Relaxed structures: C4H9N5

Biaxial strain was applied to C4H9N5 in the (001) plane. Positive strain is tensile. The atoms and the rest of the lattice relaxed, so that the only stress is the imposed one.

C4H9N5 (C2/c), relaxed in HSE06+D3 (VASP):
{"group": "C2/c", "cell": {"a": 16.038, "b": 6.094, "c": 12.675, "beta": 97.21}, "sites": [["C", "8f", 0.1104, 0.347, 0.328], ["C", "8f", 0.116, 0.2847, 0.5575], ["C", "8f", 0.1521, 0.4818, 0.5123], ["C", "8f", 0.1578, 0.2765, 0.8612], ["H", "8f", 0.0507, 0.4101, 0.9069], ["H", "8f", 0.071, 0.2165, 0.3535], ["H", "8f", 0.0843, 0.4028, 0.2493], ["H", "8f", 0.1232, 0.2229, 0.7865], ["H", "8f", 0.1429, 0.373, 0.06], ["H", "8f", 0.1597, 0.1438, 0.9188], ["H", "8f", 0.1742, 0.2881, 0.3251], ["H", "8f", 0.2188, 0.4554, 0.5081], ["H", "8f", 0.2212, 0.3283, 0.8504], ["N", "8f", 0.0341, 0.0651, 0.6242], ["N", "8f", 0.0398, 0.2699, 0.5889], ["N", "8f", 0.1042, 0.0377, 0.1158], ["N", "8f", 0.1131, 0.4649, 0.9019], ["N", "8f", 0.1571, 0.0958, 0.5737]]}

C4H9N5 (C2/c), relaxed in rVV10 (our DFT code):
{"group": "C2/c", "cell": {"a": 16.09, "b": 6.116, "c": 12.575, "beta": 98.12}, "sites": [["C", "8f", 0.111, 0.3442, 0.3252], ["C", "8f", 0.1171, 0.2818, 0.5591], ["C", "8f", 0.1541, 0.4791, 0.5148], ["C", "8f", 0.1583, 0.2745, 0.8601], ["H", "8f", 0.0511, 0.4128, 0.906], ["H", "8f", 0.0719, 0.213, 0.3509], ["H", "8f", 0.0842, 0.4011, 0.2452], ["H", "8f", 0.1223, 0.2215, 0.7842], ["H", "8f", 0.1449, 0.3749, 0.0628], ["H", "8f", 0.1602, 0.1423, 0.919], ["H", "8f", 0.1754, 0.287, 0.323], ["H", "8f", 0.221, 0.4526, 0.5107], ["H", "8f", 0.2218, 0.326, 0.8495], ["N", "8f", 0.0327, 0.0622, 0.6243], ["N", "8f", 0.0401, 0.2703, 0.5894], ["N", "8f", 0.1032, 0.0445, 0.1163], ["N", "8f", 0.114, 0.4662, 0.9011], ["N", "8f", 0.1578, 0.0899, 0.575]]}

C4H9N5 (C2/c), relaxed in r2SCAN+D3(BJ) (our DFT code):
{"group": "C2/c", "cell": {"a": 16.053, "b": 6.105, "c": 12.525, "beta": 98.09}, "sites": [["C", "8f", 0.1109, 0.3463, 0.3261], ["C", "8f", 0.1162, 0.2841, 0.5586], ["C", "8f", 0.1537, 0.4796, 0.5141], ["C", "8f", 0.1573, 0.2755, 0.8609], ["H", "8f", 0.0508, 0.413, 0.9068], ["H", "8f", 0.072, 0.2155, 0.3515], ["H", "8f", 0.0844, 0.4028, 0.2462], ["H", "8f", 0.122, 0.2233, 0.7849], ["H", "8f", 0.1454, 0.3748, 0.0622], ["H", "8f", 0.1587, 0.1437, 0.9195], ["H", "8f", 0.175, 0.2896, 0.3243], ["H", "8f", 0.2201, 0.4513, 0.5097], ["H", "8f", 0.2208, 0.3262, 0.8509], ["N", "8f", 0.0316, 0.0679, 0.6228], ["N", "8f", 0.0394, 0.2737, 0.588], ["N", "8f", 0.1013, 0.039, 0.1156], ["N", "8f", 0.1134, 0.4658, 0.9016], ["N", "8f", 0.156, 0.0928, 0.5751]]}

C4H9N5 (C2/c), relaxed in optB88-vdW (SIESTA):
{"group": "C2/c", "cell": {"a": 15.989, "b": 6.129, "c": 12.455, "beta": 97.78}, "sites": [["C", "8f", 0.1113, 0.3473, 0.3228], ["C", "8f", 0.1164, 0.283, 0.5586], ["C", "8f", 0.1545, 0.4827, 0.514], ["C", "8f", 0.1588, 0.2711, 0.8575], ["H", "8f", 0.0493, 0.4072, 0.9054], ["H", "8f", 0.0714, 0.2129, 0.3497], ["H", "8f", 0.0834, 0.4054, 0.2406], ["H", "8f", 0.1213, 0.2157, 0.7801], ["H", "8f", 0.1445, 0.3695, 0.0641], ["H", "8f", 0.1613, 0.1369, 0.9187], ["H", "8f", 0.1775, 0.2893, 0.3196], ["H", "8f", 0.2233, 0.4547, 0.51], ["H", "8f", 0.2238, 0.3237, 0.8449], ["N", "8f", 0.0294, 0.0605, 0.6233], ["N", "8f", 0.0374, 0.2707, 0.588], ["N", "8f", 0.1017, 0.0467, 0.1162], ["N", "8f", 0.1141, 0.4628, 0.8996], ["N", "8f", 0.1579, 0.0896, 0.5752]]}

C4H9N5 (C2/c), -0.5% biaxial strain in the (001) plane, relaxed in HSE06+D3 (VASP):
{"group": "C2/c", "cell": {"a": 15.941, "b": 6.07, "c": 12.741, "beta": 97.23}, "sites": [["C", "8f", 0.1109, 0.3442, 0.3284], ["C", "8f", 0.1162, 0.2852, 0.5568], ["C", "8f", 0.1524, 0.4827, 0.5114], ["C", "8f", 0.1583, 0.2771, 0.8602], ["H", "8f", 0.0505, 0.4109, 0.9059], ["H", "8f", 0.0711, 0.2141, 0.354], ["H", "8f", 0.0851, 0.399, 0.2498], ["H", "8f", 0.1236, 0.2249, 0.7855], ["H", "8f", 0.1426, 0.3711, 0.0584], ["H", "8f", 0.1598, 0.1429, 0.917], ["H", "8f", 0.1751, 0.2846, 0.3263], ["H", "8f", 0.2196, 0.457, 0.5077], ["H", "8f", 0.2222, 0.3287, 0.8501], ["N", "8f", 0.0342, 0.0654, 0.6242], ["N", "8f", 0.0398, 0.2708, 0.5887], ["N", "8f", 0.1045, 0.0381, 0.1154], ["N", "8f", 0.1134, 0.4658, 0.9013], ["N", "8f", 0.1576, 0.0954, 0.5729]]}

C4H9N5 (C2/c), -0.5% biaxial strain in the (001) plane, relaxed in rVV10 (our DFT code):
{"group": "C2/c", "cell": {"a": 16.011, "b": 6.084, "c": 12.649, "beta": 98.23}, "sites": [["C", "8f", 0.1121, 0.3422, 0.3253], ["C", "8f", 0.1173, 0.2821, 0.5583], ["C", "8f", 0.1544, 0.4799, 0.5137], ["C", "8f", 0.1583, 0.2736, 0.8594], ["H", "8f", 0.051, 0.4143, 0.905], ["H", "8f", 0.0729, 0.21, 0.3507], ["H", "8f", 0.0852, 0.3983, 0.2455], ["H", "8f", 0.1222, 0.2218, 0.7836], ["H", "8f", 0.1448, 0.3729, 0.061], ["H", "8f", 0.1596, 0.1402, 0.9177], ["H", "8f", 0.1769, 0.2856, 0.3238], ["H", "8f", 0.2217, 0.4536, 0.5102], ["H", "8f", 0.2224, 0.324, 0.8495], ["N", "8f", 0.0327, 0.0625, 0.6239], ["N", "8f", 0.0401, 0.2713, 0.5888], ["N", "8f", 0.1034, 0.0453, 0.1159], ["N", "8f", 0.1143, 0.4669, 0.9004], ["N", "8f", 0.1581, 0.0891, 0.5744]]}

C4H9N5 (C2/c), -0.5% biaxial strain in the (001) plane, relaxed in r2SCAN+D3(BJ) (our DFT code):
{"group": "C2/c", "cell": {"a": 15.973, "b": 6.081, "c": 12.578, "beta": 98.14}, "sites": [["C", "8f", 0.1116, 0.3437, 0.3265], ["C", "8f", 0.1163, 0.284, 0.5584], ["C", "8f", 0.154, 0.4796, 0.5136], ["C", "8f", 0.1577, 0.276, 0.8605], ["H", "8f", 0.0507, 0.4145, 0.9062], ["H", "8f", 0.0726, 0.2123, 0.3519], ["H", "8f", 0.0851, 0.3994, 0.2468], ["H", "8f", 0.1222, 0.2248, 0.7845], ["H", "8f", 0.1454, 0.3738, 0.061], ["H", "8f", 0.1586, 0.1432, 0.9185], ["H", "8f", 0.1762, 0.287, 0.3252], ["H", "8f", 0.2208, 0.4512, 0.5097], ["H", "8f", 0.2216, 0.3263, 0.8511], ["N", "8f", 0.0313, 0.0684, 0.6232], ["N", "8f", 0.0393, 0.2747, 0.5883], ["N", "8f", 0.101, 0.0398, 0.1157], ["N", "8f", 0.1138, 0.4671, 0.9013], ["N", "8f", 0.156, 0.0915, 0.5748]]}

C4H9N5 (C2/c), -0.5% biaxial strain in the (001) plane, relaxed in optB88-vdW (SIESTA):
{"group": "C2/c", "cell": {"a": 15.925, "b": 6.092, "c": 12.514, "beta": 97.72}, "sites": [["C", "8f", 0.1119, 0.346, 0.3224], ["C", "8f", 0.1166, 0.2833, 0.5576], ["C", "8f", 0.1548, 0.4836, 0.5126], ["C", "8f", 0.1588, 0.2697, 0.8564], ["H", "8f", 0.0492, 0.4075, 0.9047], ["H", "8f", 0.0715, 0.211, 0.349], ["H", "8f", 0.0842, 0.4042, 0.2404], ["H", "8f", 0.1208, 0.2143, 0.7795], ["H", "8f", 0.1445, 0.3674, 0.0621], ["H", "8f", 0.1613, 0.1346, 0.9173], ["H", "8f", 0.1783, 0.2874, 0.3197], ["H", "8f", 0.2238, 0.4557, 0.5087], ["H", "8f", 0.2241, 0.3219, 0.8434], ["N", "8f", 0.0294, 0.0604, 0.6231], ["N", "8f", 0.0374, 0.2714, 0.5873], ["N", "8f", 0.102, 0.0476, 0.1161], ["N", "8f", 0.1143, 0.4628, 0.8986], ["N", "8f", 0.1582, 0.0889, 0.5746]]}

C4H9N5 (C2/c), -1% biaxial strain in the (001) plane, relaxed in HSE06+D3 (VASP):
{"group": "C2/c", "cell": {"a": 15.861, "b": 6.04, "c": 12.81, "beta": 97.15}, "sites": [["C", "8f", 0.1121, 0.3412, 0.3281], ["C", "8f", 0.116, 0.2853, 0.5557], ["C", "8f", 0.1524, 0.4831, 0.5099], ["C", "8f", 0.1587, 0.2774, 0.8589], ["H", "8f", 0.0505, 0.4127, 0.9044], ["H", "8f", 0.0716, 0.2109, 0.3531], ["H", "8f", 0.0871, 0.3954, 0.2494], ["H", "8f", 0.124, 0.2263, 0.7843], ["H", "8f", 0.1421, 0.3695, 0.056], ["H", "8f", 0.1597, 0.1419, 0.9149], ["H", "8f", 0.1768, 0.281, 0.3274], ["H", "8f", 0.2201, 0.4577, 0.5067], ["H", "8f", 0.2231, 0.3286, 0.8493], ["N", "8f", 0.0339, 0.066, 0.6244], ["N", "8f", 0.0397, 0.2722, 0.5888], ["N", "8f", 0.1041, 0.0392, 0.1144], ["N", "8f", 0.1138, 0.4671, 0.9], ["N", "8f", 0.1572, 0.0939, 0.5711]]}

C4H9N5 (C2/c), -1% biaxial strain in the (001) plane, relaxed in rVV10 (our DFT code):
{"group": "C2/c", "cell": {"a": 15.931, "b": 6.053, "c": 12.717, "beta": 98.17}, "sites": [["C", "8f", 0.1131, 0.3387, 0.3249], ["C", "8f", 0.117, 0.2824, 0.5572], ["C", "8f", 0.1545, 0.4802, 0.5122], ["C", "8f", 0.1589, 0.2745, 0.8579], ["H", "8f", 0.051, 0.4162, 0.9032], ["H", "8f", 0.0736, 0.206, 0.3503], ["H", "8f", 0.0866, 0.3939, 0.2452], ["H", "8f", 0.1229, 0.224, 0.782], ["H", "8f", 0.1442, 0.3712, 0.0584], ["H", "8f", 0.1595, 0.1396, 0.9152], ["H", "8f", 0.1784, 0.2819, 0.3242], ["H", "8f", 0.2222, 0.4543, 0.5094], ["H", "8f", 0.2235, 0.3245, 0.8487], ["N", "8f", 0.0322, 0.0637, 0.6242], ["N", "8f", 0.04, 0.2732, 0.589], ["N", "8f", 0.1027, 0.0462, 0.1149], ["N", "8f", 0.1147, 0.4685, 0.899], ["N", "8f", 0.1574, 0.0875, 0.5725]]}

C4H9N5 (C2/c), -1% biaxial strain in the (001) plane, relaxed in r2SCAN+D3(BJ) (our DFT code):
{"group": "C2/c", "cell": {"a": 15.893, "b": 6.05, "c": 12.642, "beta": 98.08}, "sites": [["C", "8f", 0.1126, 0.3407, 0.3262], ["C", "8f", 0.1162, 0.284, 0.5573], ["C", "8f", 0.1541, 0.4798, 0.5122], ["C", "8f", 0.1583, 0.2764, 0.8592], ["H", "8f", 0.0507, 0.416, 0.9047], ["H", "8f", 0.0732, 0.2089, 0.3514], ["H", "8f", 0.0863, 0.3958, 0.2466], ["H", "8f", 0.1229, 0.2262, 0.7833], ["H", "8f", 0.1451, 0.3722, 0.0587], ["H", "8f", 0.1588, 0.1422, 0.9164], ["H", "8f", 0.1775, 0.2839, 0.3254], ["H", "8f", 0.2214, 0.4517, 0.5088], ["H", "8f", 0.2227, 0.3265, 0.8504], ["N", "8f", 0.0309, 0.0691, 0.6234], ["N", "8f", 0.0392, 0.276, 0.5883], ["N", "8f", 0.1006, 0.0409, 0.1149], ["N", "8f", 0.1143, 0.4684, 0.9], ["N", "8f", 0.1557, 0.09, 0.5732]]}

C4H9N5 (C2/c), -1% biaxial strain in the (001) plane, relaxed in optB88-vdW (SIESTA):
{"group": "C2/c", "cell": {"a": 15.845, "b": 6.062, "c": 12.589, "beta": 97.69}, "sites": [["C", "8f", 0.1131, 0.3418, 0.3221], ["C", "8f", 0.1162, 0.2835, 0.5564], ["C", "8f", 0.1548, 0.4836, 0.511], ["C", "8f", 0.1596, 0.2712, 0.8549], ["H", "8f", 0.0493, 0.41, 0.9026], ["H", "8f", 0.0724, 0.2065, 0.3487], ["H", "8f", 0.0857, 0.3988, 0.2402], ["H", "8f", 0.122, 0.2177, 0.7777], ["H", "8f", 0.1439, 0.3658, 0.0593], ["H", "8f", 0.1613, 0.1343, 0.9147], ["H", "8f", 0.18, 0.2831, 0.3202], ["H", "8f", 0.2243, 0.4559, 0.508], ["H", "8f", 0.2256, 0.3231, 0.8433], ["N", "8f", 0.0287, 0.0619, 0.6234], ["N", "8f", 0.0371, 0.2737, 0.5878], ["N", "8f", 0.1009, 0.0487, 0.1147], ["N", "8f", 0.1149, 0.465, 0.8971], ["N", "8f", 0.1573, 0.0869, 0.5723]]}

C4H9N5 (C2/c), -1.5% biaxial strain in the (001) plane, relaxed in HSE06+D3 (VASP):
{"group": "C2/c", "cell": {"a": 15.78, "b": 6.009, "c": 12.878, "beta": 97.16}, "sites": [["C", "8f", 0.1129, 0.3381, 0.3282], ["C", "8f", 0.116, 0.2852, 0.5549], ["C", "8f", 0.1526, 0.4832, 0.5088], ["C", "8f", 0.1592, 0.278, 0.858], ["H", "8f", 0.0504, 0.4143, 0.9033], ["H", "8f", 0.0721, 0.2073, 0.353], ["H", "8f", 0.0881, 0.3916, 0.2497], ["H", "8f", 0.1244, 0.2276, 0.7836], ["H", "8f", 0.1419, 0.3681, 0.0541], ["H", "8f", 0.1599, 0.1413, 0.9134], ["H", "8f", 0.178, 0.2778, 0.328], ["H", "8f", 0.2207, 0.458, 0.5062], ["H", "8f", 0.224, 0.329, 0.8488], ["N", "8f", 0.0337, 0.0667, 0.6247], ["N", "8f", 0.0396, 0.2735, 0.5889], ["N", "8f", 0.1037, 0.0403, 0.114], ["N", "8f", 0.1142, 0.4686, 0.8992], ["N", "8f", 0.157, 0.0922, 0.5701]]}

C4H9N5 (C2/c), -1.5% biaxial strain in the (001) plane, relaxed in rVV10 (our DFT code):
{"group": "C2/c", "cell": {"a": 15.851, "b": 6.023, "c": 12.784, "beta": 98.25}, "sites": [["C", "8f", 0.1139, 0.3365, 0.325], ["C", "8f", 0.1171, 0.2823, 0.5564], ["C", "8f", 0.1548, 0.4804, 0.5112], ["C", "8f", 0.1592, 0.2741, 0.8573], ["H", "8f", 0.0509, 0.4175, 0.9024], ["H", "8f", 0.0742, 0.2031, 0.3501], ["H", "8f", 0.0874, 0.3913, 0.2455], ["H", "8f", 0.123, 0.2242, 0.7817], ["H", "8f", 0.1442, 0.3699, 0.0568], ["H", "8f", 0.1595, 0.1382, 0.9142], ["H", "8f", 0.1796, 0.28, 0.3247], ["H", "8f", 0.2229, 0.4545, 0.5089], ["H", "8f", 0.2243, 0.3235, 0.8486], ["N", "8f", 0.0319, 0.064, 0.624], ["N", "8f", 0.0398, 0.274, 0.5885], ["N", "8f", 0.1026, 0.0472, 0.1148], ["N", "8f", 0.1151, 0.4694, 0.8983], ["N", "8f", 0.1575, 0.0863, 0.572]]}

C4H9N5 (C2/c), -1.5% biaxial strain in the (001) plane, relaxed in r2SCAN+D3(BJ) (our DFT code):
{"group": "C2/c", "cell": {"a": 15.812, "b": 6.019, "c": 12.707, "beta": 98.1}, "sites": [["C", "8f", 0.1135, 0.3379, 0.3263], ["C", "8f", 0.1162, 0.2841, 0.5566], ["C", "8f", 0.1544, 0.4801, 0.5112], ["C", "8f", 0.1587, 0.2767, 0.8584], ["H", "8f", 0.0507, 0.4177, 0.9036], ["H", "8f", 0.074, 0.2054, 0.3514], ["H", "8f", 0.0873, 0.3923, 0.2468], ["H", "8f", 0.1232, 0.2273, 0.7826], ["H", "8f", 0.145, 0.3707, 0.0569], ["H", "8f", 0.1587, 0.1413, 0.9149], ["H", "8f", 0.1789, 0.2813, 0.326], ["H", "8f", 0.2221, 0.4519, 0.5083], ["H", "8f", 0.2236, 0.3262, 0.8501], ["N", "8f", 0.0307, 0.07, 0.6236], ["N", "8f", 0.0391, 0.2775, 0.5883], ["N", "8f", 0.1003, 0.0418, 0.1146], ["N", "8f", 0.1147, 0.4697, 0.8993], ["N", "8f", 0.1555, 0.0885, 0.5723]]}

C4H9N5 (C2/c), -1.5% biaxial strain in the (001) plane, relaxed in optB88-vdW (SIESTA):
{"group": "C2/c", "cell": {"a": 15.764, "b": 6.031, "c": 12.63, "beta": 97.73}, "sites": [["C", "8f", 0.1138, 0.3401, 0.3216], ["C", "8f", 0.1161, 0.2832, 0.5555], ["C", "8f", 0.1552, 0.4837, 0.5099], ["C", "8f", 0.16, 0.2707, 0.854], ["H", "8f", 0.0493, 0.411, 0.9017], ["H", "8f", 0.073, 0.2039, 0.3479], ["H", "8f", 0.0864, 0.3972, 0.2399], ["H", "8f", 0.1221, 0.2172, 0.7771], ["H", "8f", 0.144, 0.3648, 0.0578], ["H", "8f", 0.1617, 0.1331, 0.9136], ["H", "8f", 0.1812, 0.2815, 0.3199], ["H", "8f", 0.225, 0.4558, 0.5074], ["H", "8f", 0.2264, 0.3224, 0.8423], ["N", "8f", 0.0282, 0.0622, 0.6232], ["N", "8f", 0.0369, 0.2746, 0.5874], ["N", "8f", 0.1004, 0.0501, 0.1142], ["N", "8f", 0.1154, 0.4657, 0.8962], ["N", "8f", 0.1571, 0.085, 0.5714]]}

C4H9N5 (C2/c), -1.5% biaxial strain in the (001) plane, other dimensions held, relaxed in HSE06+D3 (VASP):
{"group": "C2/c", "cell": {"a": 15.78, "b": 6.009, "c": 12.679, "beta": 97.51}, "sites": [["C", "8f", 0.1127, 0.3406, 0.3264], ["C", "8f", 0.1161, 0.284, 0.5563], ["C", "8f", 0.1532, 0.4822, 0.5105], ["C", "8f", 0.1597, 0.2766, 0.8583], ["H", "8f", 0.0508, 0.4128, 0.9034], ["H", "8f", 0.0723, 0.2089, 0.3514], ["H", "8f", 0.0871, 0.3955, 0.2469], ["H", "8f", 0.1246, 0.2248, 0.7829], ["H", "8f", 0.143, 0.3697, 0.0571], ["H", "8f", 0.1608, 0.1408, 0.9151], ["H", "8f", 0.1778, 0.281, 0.3255], ["H", "8f", 0.2212, 0.456, 0.508], ["H", "8f", 0.2244, 0.3282, 0.8488], ["N", "8f", 0.033, 0.0649, 0.6249], ["N", "8f", 0.0394, 0.2722, 0.5894], ["N", "8f", 0.1031, 0.0422, 0.1149], ["N", "8f", 0.1145, 0.4673, 0.8993], ["N", "8f", 0.1569, 0.0908, 0.5717]]}

C4H9N5 (C2/c), -1.5% biaxial strain in the (001) plane, other dimensions held, relaxed in rVV10 (our DFT code):
{"group": "C2/c", "cell": {"a": 15.851, "b": 6.023, "c": 12.575, "beta": 98.03}, "sites": [["C", "8f", 0.1141, 0.3384, 0.3232], ["C", "8f", 0.1169, 0.2813, 0.5577], ["C", "8f", 0.1553, 0.4793, 0.5127], ["C", "8f", 0.1604, 0.2734, 0.8569], ["H", "8f", 0.0518, 0.4159, 0.9027], ["H", "8f", 0.0747, 0.2047, 0.349], ["H", "8f", 0.087, 0.3944, 0.2429], ["H", "8f", 0.1242, 0.2218, 0.7806], ["H", "8f", 0.1452, 0.3714, 0.0595], ["H", "8f", 0.1614, 0.1384, 0.9153], ["H", "8f", 0.1797, 0.2819, 0.3216], ["H", "8f", 0.2233, 0.4521, 0.51], ["H", "8f", 0.2253, 0.3242, 0.8472], ["N", "8f", 0.0305, 0.0631, 0.6245], ["N", "8f", 0.0392, 0.2736, 0.5894], ["N", "8f", 0.101, 0.0488, 0.1154], ["N", "8f", 0.1159, 0.4683, 0.8983], ["N", "8f", 0.1568, 0.0847, 0.5731]]}

C4H9N5 (C2/c), -1.5% biaxial strain in the (001) plane, other dimensions held, relaxed in r2SCAN+D3(BJ) (our DFT code):
{"group": "C2/c", "cell": {"a": 15.812, "b": 6.019, "c": 12.521, "beta": 98.06}, "sites": [["C", "8f", 0.1136, 0.3407, 0.3243], ["C", "8f", 0.1161, 0.2834, 0.5573], ["C", "8f", 0.1549, 0.4797, 0.5122], ["C", "8f", 0.1595, 0.2749, 0.858], ["H", "8f", 0.0513, 0.4156, 0.9037], ["H", "8f", 0.0742, 0.2078, 0.3496], ["H", "8f", 0.0871, 0.3963, 0.244], ["H", "8f", 0.124, 0.2241, 0.7814], ["H", "8f", 0.1457, 0.3717, 0.0592], ["H", "8f", 0.1599, 0.1404, 0.9159], ["H", "8f", 0.1789, 0.2841, 0.3233], ["H", "8f", 0.2224, 0.4507, 0.5091], ["H", "8f", 0.2242, 0.3252, 0.8492], ["N", "8f", 0.0297, 0.0683, 0.6232], ["N", "8f", 0.0386, 0.2762, 0.5882], ["N", "8f", 0.0995, 0.0432, 0.1149], ["N", "8f", 0.1152, 0.4679, 0.899], ["N", "8f", 0.1553, 0.0878, 0.5733]]}

C4H9N5 (C2/c), -1.5% biaxial strain in the (001) plane, other dimensions held, relaxed in optB88-vdW (SIESTA):
{"group": "C2/c", "cell": {"a": 15.765, "b": 6.031, "c": 12.455, "beta": 97.54}, "sites": [["C", "8f", 0.1145, 0.3423, 0.3205], ["C", "8f", 0.116, 0.2823, 0.5569], ["C", "8f", 0.1557, 0.4828, 0.5117], ["C", "8f", 0.1613, 0.2695, 0.8545], ["H", "8f", 0.0502, 0.4096, 0.9023], ["H", "8f", 0.0741, 0.2053, 0.3475], ["H", "8f", 0.0863, 0.4002, 0.2383], ["H", "8f", 0.1238, 0.2149, 0.7768], ["H", "8f", 0.1449, 0.3661, 0.0607], ["H", "8f", 0.163, 0.1327, 0.9153], ["H", "8f", 0.1818, 0.2845, 0.3176], ["H", "8f", 0.2255, 0.4537, 0.5089], ["H", "8f", 0.2276, 0.3219, 0.8426], ["N", "8f", 0.0269, 0.0613, 0.6236], ["N", "8f", 0.0363, 0.2741, 0.5882], ["N", "8f", 0.099, 0.0515, 0.1148], ["N", "8f", 0.1163, 0.4645, 0.8968], ["N", "8f", 0.1564, 0.0837, 0.5727]]}
